Relaxed structures: MgNi4Ga3

In MgNi4Ga3, every Mg atom was replaced by Ca, Cd or In. Each began in the structure of MgNi4Ga3, and the atoms and the lattice relaxed within its symmetry.

MgNi4Ga3 (R-3m), relaxed in PBEsol (VASP):
{"group": "R-3m", "cell": {"a": 4.1, "c": 20.1}, "sites": [["Ga", "3b", 0, 0, 0.5], ["Ga", "6c", 0, 0, 0.2542], ["Mg", "3a", 0, 0, 0], ["Ni", "6c", 0, 0, 0.1295], ["Ni", "6c", 0, 0, 0.3814]]}

CaNi4Ga3 (R-3m), relaxed in PBEsol (VASP):
{"group": "R-3m", "cell": {"a": 4.021, "c": 24.801}, "sites": [["Ca", "3a", 0, 0, 0], ["Ga", "3b", 0, 0, 0.5], ["Ga", "6c", 0, 0, 0.2428], ["Ni", "6c", 0, 0, 0.132], ["Ni", "6c", 0, 0, 0.4085]]}

CdNi4Ga3 (R-3m), unstable to distortion according to a learned potential, relaxed in PBEsol (VASP):
{"group": "R-3m", "cell": {"a": 4.103, "c": 20.747}, "sites": [["Cd", "3a", 0, 0, 0], ["Ga", "3b", 0, 0, 0.5], ["Ga", "6c", 0, 0, 0.2513], ["Ni", "6c", 0, 0, 0.1301], ["Ni", "6c", 0, 0, 0.3868]]}

InNi4Ga3 (R-3m), unstable to distortion according to a learned potential, relaxed in PBEsol (VASP):
{"group": "R-3m", "cell": {"a": 4.105, "c": 20.953}, "sites": [["Ga", "3b", 0, 0, 0.5], ["Ga", "6c", 0, 0, 0.2478], ["In", "3a", 0, 0, 0], ["Ni", "6c", 0, 0, 0.1281], ["Ni", "6c", 0, 0, 0.3864]]}
